Relaxed structures: Zr3IrRh2Zn3

Films of Zr3IrRh2Zn3 with (10-10) faces were cut to different thicknesses. Each has the bulk's composition, and bare surfaces. The in-plane lattice was held at the bulk's, and all atoms relaxed.

Zr3IrRh2Zn3 (P-62m), relaxed in r2SCAN:
{"group": "P-62m", "cell": {"a": 7.232, "c": 3.325}, "sites": [["Ir", "1a", 0, 0, 0], ["Rh", "2d", "1/3", "2/3", 0.5], ["Zn", "3g", 0, 0.7261, 0.5], ["Zr", "3f", 0, 0.3925, 0]]}

Zr3IrRh2Zn3 (P-62m), relaxed in PBEsol:
{"group": "P-62m", "cell": {"a": 7.253, "c": 3.224}, "sites": [["Ir", "1b", 0, 0, 0.5], ["Rh", "2c", "1/3", "2/3", 0], ["Zn", "3f", 0, 0.7213, 0], ["Zr", "3g", 0, 0.3881, 0.5]]}

The (10-10) surface of Zr3IrRh2Zn3 (P-62m), 6.3 Å film, relaxed in r2SCAN:
9
Lattice="7.2346 0 0 0 3.3223 0 0 0 17.8831" pbc="T T F"
Zr 2.088 0 6.696
Rh 0.074 1.661 6.903
Zn 4.683 1.661 7.142
Ir 3.573 0 8.942
Zr 6.463 0 8.942
Zn 1.595 1.661 8.942
Zn 4.683 1.661 10.741
Rh 0.074 1.661 10.98
Zr 2.088 0 11.188

The (10-10) surface of Zr3IrRh2Zn3 (P-62m), 6.3 Å film, relaxed in PBEsol:
9
Lattice="7.252 0 0 0 3.2248 0 0 0 17.8831" pbc="T T F"
Zr 2.112 0 6.7
Rh 0.068 1.612 6.909
Zn 4.709 1.612 7.101
Ir 3.583 0 8.942
Zr 6.449 0 8.942
Zn 1.572 1.612 8.942
Zn 4.709 1.612 10.782
Rh 0.068 1.612 10.974
Zr 2.112 0 11.183

The (10-10) surface of Zr3IrRh2Zn3 (P-62m), 12.6 Å film, relaxed in r2SCAN:
18
Lattice="7.2346 0 0 0 3.3223 0 0 0 24.1645" pbc="T T F"
Zr 2.07 0 6.752
Rh 0.093 1.661 6.902
Zn 4.715 1.661 7.17
Ir 3.599 0 8.863
Zr 6.515 0 8.971
Zn 1.639 1.661 9.075
Zn 4.571 1.661 10.632
Rh 7.187 1.661 11.047
Zr 2.167 0 11.429
Zr 5.784 0 12.736
Rh 3.57 1.661 13.117
Zn 0.954 1.661 13.532
Zn 5.256 1.661 15.09
Zr 2.898 0 15.193
Ir 7.216 0 15.302
Zn 1.098 1.661 16.994
Rh 3.71 1.661 17.262
Zr 5.687 0 17.413

The (10-10) surface of Zr3IrRh2Zn3 (P-62m), 12.6 Å film, relaxed in PBEsol:
18
Lattice="7.252 0 0 0 3.2248 0 0 0 24.1645" pbc="T T F"
Zr 2.09 0 6.744
Rh 0.076 1.612 6.903
Zn 4.724 1.612 7.095
Ir 3.609 0 8.868
Zr 6.493 0 8.954
Zn 1.604 1.612 9.053
Zn 4.617 1.612 10.665
Rh 7.217 1.612 11.049
Zr 2.203 0 11.392
Zr 5.829 0 12.773
Rh 3.591 1.612 13.115
Zn 0.991 1.612 13.5
Zn 5.23 1.612 15.111
Zr 2.867 0 15.211
Ir 7.235 0 15.297
Zn 1.098 1.612 17.07
Rh 3.702 1.612 17.261
Zr 5.716 0 17.42

The (10-10) surface of Zr3IrRh2Zn3 (P-62m), 18.8 Å film, relaxed in r2SCAN:
27
Lattice="7.2346 0 0 0 3.3223 0 0 0 30.4458" pbc="T T F"
Zr 2.096 0 6.769
Rh 0.125 1.661 6.914
Zn 4.743 1.661 7.175
Ir 3.627 0 8.87
Zr 6.542 0 8.975
Zn 1.667 1.661 9.091
Zn 4.584 1.661 10.643
Rh 7.196 1.661 11.047
Zr 2.176 0 11.447
Zr 5.776 0 12.769
Rh 3.577 1.661 13.131
Zn 0.949 1.661 13.511
Zr 2.786 0 15.223
Ir 7.181 0 15.223
Zn 5.201 1.661 15.223
Zn 0.949 1.661 16.935
Rh 3.577 1.661 17.315
Zr 5.776 0 17.677
Zr 2.176 0 18.999
Rh 7.196 1.661 19.398
Zn 4.584 1.661 19.802
Zn 1.667 1.661 21.355
Zr 6.542 0 21.47
Ir 3.627 0 21.576
Zn 4.743 1.661 23.271
Rh 0.125 1.661 23.532
Zr 2.096 0 23.677

The (10-10) surface of Zr3IrRh2Zn3 (P-62m), 18.8 Å film, relaxed in PBEsol:
27
Lattice="7.252 0 0 0 3.2248 0 0 0 30.4458" pbc="T T F"
Zr 2.11 0 6.754
Rh 0.101 1.612 6.908
Zn 4.745 1.612 7.096
Ir 3.631 0 8.869
Zr 6.511 0 8.952
Zn 1.625 1.612 9.061
Zn 4.626 1.612 10.668
Rh 7.226 1.612 11.042
Zr 2.209 0 11.404
Zr 5.814 0 12.79
Rh 3.597 1.612 13.126
Zn 0.981 1.612 13.477
Zr 2.776 0 15.223
Ir 7.208 0 15.223
Zn 5.191 1.612 15.223
Zn 0.981 1.612 16.969
Rh 3.597 1.612 17.32
Zr 5.814 0 17.655
Zr 2.209 0 19.042
Rh 7.226 1.612 19.404
Zn 4.626 1.612 19.777
Zn 1.625 1.612 21.384
Zr 6.511 0 21.494
Ir 3.631 0 21.577
Zn 4.745 1.612 23.35
Rh 0.101 1.612 23.538
Zr 2.11 0 23.692
